Relaxed structures: Hf3RhCo2Al3

One point defect at a time was put into Hf3RhCo2Al3: Al vacancy; Al-on-Co antisite; Hf vacancy. The perfect cell has 27 atoms. Its lattice was held, and the atoms relaxed.

Hf3RhCo2Al3 (P31m), relaxed in r2SCAN:
{"group": "P31m", "cell": {"a": 6.895, "c": 3.446}, "sites": [["Al", "3c", 0, 0.2613, 0.5001], ["Co", "2b", "1/3", "2/3", 0.4995], ["Hf", "3c", 0, 0.5865, 0.0002], ["Rh", "1a", 0, 0, 0.0003]]}

Hf3RhCo2Al3 (P31m), relaxed in PBEsol:
{"group": "P31m", "cell": {"a": 6.851, "c": 3.446}, "sites": [["Al", "3c", 0, 0.2619, 0.5001], ["Co", "2b", "1/3", "2/3", 0.4997], ["Hf", "3c", 0, 0.5868, 0.0001], ["Rh", "1a", 0, 0, 0.0003]]}

A neutral Al vacancy in Hf3RhCo2Al3 (P31m), 27-atom cell, relaxed in r2SCAN:
26
Lattice="-3.4475 5.9713 3.4461 -3.4475 -5.9713 3.4461 6.895 0 3.4461" pbc="T T T"
Rh -0.09 0.156 0.264
Al -0.914 -1.611 1.797
Al 1.853 -0.014 1.797
Hf -2.048 -3.568 3.456
Hf 1.42 -2.46 3.457
Hf -2.87 -0.06 3.485
Hf 4.114 -0.01 3.456
Rh -0.043 0.074 3.453
Hf 1.487 2.456 3.485
Hf -2.059 3.566 3.48
Al -0.903 -1.635 5.093
Al 1.868 -0.036 5.093
Al -0.942 1.632 5.145
Co 0.039 -4.004 5.158
Co 3.448 -2.035 5.158
Co -3.489 -1.933 5.189
Co -3.472 1.964 5.164
Co 3.419 2.055 5.189
Co 0.035 3.989 5.164
Rh 0.01 -0.017 6.673
Hf -2.864 -0.031 6.846
Hf 1.459 2.465 6.846
Hf 1.466 -2.539 6.864
Al -0.847 1.467 8.546
Al -0.811 -1.432 8.625
Al 1.646 -0.014 8.625

A neutral Al vacancy in Hf3RhCo2Al3 (P31m), 27-atom cell, relaxed in PBEsol:
26
Lattice="-3.4256 5.9333 3.4456 -3.4256 -5.9333 3.4456 6.8512 0 3.4456" pbc="T T T"
Rh -0.094 0.162 0.256
Al -0.904 -1.607 1.782
Al 1.844 -0.02 1.782
Rh -0.046 0.08 3.426
Hf -2.039 -3.534 3.463
Hf 1.412 -2.445 3.452
Hf -2.85 -0.042 3.467
Hf 4.08 -0.001 3.463
Hf 1.461 2.447 3.467
Hf -2.027 3.51 3.458
Al -0.887 -1.611 5.091
Al 1.839 -0.038 5.091
Co 0.038 -3.975 5.16
Co 3.423 -2.02 5.16
Co -3.449 -1.909 5.184
Al -0.931 1.612 5.152
Co -3.45 1.95 5.163
Co 3.378 2.032 5.184
Co 0.036 3.962 5.163
Rh 0.012 -0.02 6.707
Hf 1.465 -2.537 6.886
Hf -2.838 -0.027 6.85
Hf 1.443 2.444 6.85
Al -0.813 -1.436 8.639
Al 1.65 -0.014 8.639
Al -0.849 1.471 8.551

A neutral Al-on-Co antisite in Hf3RhCo2Al3 (P31m), 27-atom cell, relaxed in r2SCAN:
{"group": "R3", "cell": {"a": 11.943, "c": 10.338}, "sites": [["Al", "3a", 0, 0, 0.5023], ["Al", "9b", 0.1719, 0.4168, 0.1656], ["Al", "9b", 0.1728, 0.4193, 0.4996], ["Al", "9b", 0.1739, 0.4233, 0.834], ["Co", "3a", 0, 0, 0.1642], ["Co", "3a", 0, 0, 0.8348], ["Co", "9b", 0.0004, 0.6684, 0.5003], ["Hf", "9b", 0.0573, 0.8631, 0.999], ["Hf", "9b", 0.0588, 0.8558, 0.3255], ["Hf", "9b", 0.0599, 0.8542, 0.6758], ["Rh", "9b", 0.001, 0.3338, 0.6665]]}

A neutral Al-on-Co antisite in Hf3RhCo2Al3 (P31m), 27-atom cell, relaxed in PBEsol:
{"group": "R3", "cell": {"a": 11.867, "c": 10.337}, "sites": [["Al", "3a", 0, 0, 0.503], ["Al", "9b", 0.1721, 0.4165, 0.1657], ["Al", "9b", 0.1734, 0.42, 0.4984], ["Al", "9b", 0.1745, 0.4236, 0.8348], ["Co", "3a", 0, 0, 0.1671], ["Co", "3a", 0, 0, 0.8315], ["Co", "9b", 0.0005, 0.668, 0.5004], ["Hf", "9b", 0.0567, 0.864, 0.999], ["Hf", "9b", 0.0589, 0.8556, 0.326], ["Hf", "9b", 0.0607, 0.8537, 0.6752], ["Rh", "9b", 0.0021, 0.3349, 0.6665]]}

A neutral Hf vacancy in Hf3RhCo2Al3 (P31m), 27-atom cell, relaxed in r2SCAN:
26
Lattice="-3.4475 5.9713 3.4461 -3.4475 -5.9713 3.4461 6.895 0 3.4461" pbc="T T T"
Al -1.067 1.847 1.447
Al -0.947 -1.61 1.592
Al 1.868 0.015 1.592
Rh -0.04 0.069 3.143
Hf 1.402 -2.428 3.333
Hf -1.982 -3.446 3.45
Hf -2.855 -0.009 3.398
Hf 3.975 -0.006 3.45
Hf 1.435 2.468 3.398
Hf -1.992 3.451 3.511
Co -0.035 -3.968 5.057
Co 3.454 -1.954 5.057
Al -0.771 -1.457 5.157
Al 1.647 -0.061 5.157
Al -0.815 1.411 5.168
Co -3.382 1.961 5.19
Co -0.007 3.909 5.19
Al 2.422 -4.195 5.347
Co -3.311 -1.931 5.271
Al -4.965 -0.064 5.339
Co 3.328 1.902 5.271
Al 2.538 4.267 5.339
Rh 3.408 -5.903 6.875
Hf -2.672 -0.012 6.989
Hf 1.346 2.308 6.989
Rh 0.046 -0.08 7.185

A neutral Hf vacancy in Hf3RhCo2Al3 (P31m), 27-atom cell, relaxed in PBEsol:
26
Lattice="-3.4256 5.9333 3.4456 -3.4256 -5.9333 3.4456 6.8512 0 3.4456" pbc="T T T"
Al -1.029 1.782 1.476
Al -0.884 -1.582 1.588
Al 1.812 -0.025 1.588
Rh -0.006 0.01 3.242
Hf 1.413 -2.448 3.332
Hf -1.945 -3.44 3.416
Hf -2.764 -0.04 3.417
Hf 3.952 -0.036 3.416
Hf 1.417 2.373 3.417
Hf -1.974 3.419 3.483
Co -0.104 -3.972 5.108
Co 3.492 -1.896 5.108
Co -3.376 1.944 5.128
Co 0.004 3.895 5.128
Al -4.968 -0.153 5.193
Al -0.83 1.438 5.151
Al 2.617 4.226 5.193
Co -3.246 -1.96 5.264
Al -0.732 -1.481 5.278
Al 1.649 -0.107 5.278
Co 3.321 1.831 5.264
Al 2.318 -4.015 5.482
Rh 3.388 -5.868 6.818
Hf -2.743 0.033 6.94
Hf 1.343 2.392 6.94
Rh -0.106 0.184 7.226
